DyNi4B4 (P42/nmc)

The starting structure is that of GdCo4B4 (P42/nmc), with Gd replaced by Dy, and Co replaced by Ni.

Method
VASP relaxed the atoms and the lattice in PBE, with PBE PAW potentials (B, Ni_pv, Dy_3), a 520 eV cutoff, Gaussian smearing of 0.1 eV and 5×5×4 k-points along the computed cell's own vectors. The spins are collinear and spin–orbit coupling is left out, so no moment has an orbital part. An atom's moment is the part within a sphere round it, so the atoms' moments needn't add up to the cell's.

Computing times, on virtual CPUs of a shared Intel Xeon server
Method | k-points | Work | Runs | Total CPU time
PBE (VASP) | 5×5×4 | 1 cell of 18 atoms, relaxed | 4 | 36 min
A total includes any relaxation, mostly from another method's geometry, and further runs for band edges, spin states, other properties or references, whose cells and meshes can differ.

The 4f electrons of Dy are frozen in the core, as in Dy³⁺, so no computed moment includes theirs. By Hund's rules the free ion has 10 μB, from spin and orbit together, and a crystal's field can lower that. The PBE formation energy is against the pure elements, each relaxed by the same method, and has no fitted corrections. In a test on known compounds, such values lay typically 0.05 eV per atom from measured enthalpies, and over 0.18 in one case of ten. It doesn't show whether the crystal is stable against other compounds.

Structure
The crystal is tetragonal, P42/nmc (No. 137, origin choice 1), with a = 5.042 Å, c = 7.025 Å. These and the sites are of the conventional cell, and the computed one has 18 atoms.

Element | Site | Position | Spin moment in PBE, without the 4f electrons of Dy (μB)
B | 8g | 0.3290, 0, 0.3390 | 0.00
Ni | 8g | 0, 0.2503, 0.3662 | 0.00
Dy | 2a | 0, 0, 0 | 0.00

Results
Net spin moment of the 18-atom cell, without the 4f electrons of Dy: PBE gives 0.00 μB
Formation energy: PBE gives −0.444 eV/atom
Volume: PBE gives 9.92 Å³ per atom

In PBE the state given has no atom with a moment of 0.1 μB or more, and no gap or one of under 0.1 eV. Its spins started with sizes of 1.5 μB on Ni. The crystal was first relaxed from a start with parallel spins, and two other patterns of signs were then tried at that geometry. Both ended with much the same moments as the first. An order that wasn't tried may lie lower. The relaxation kept the symmetry of the atoms and their starting spins. Any distortions of under 0.02 Å were then averaged out.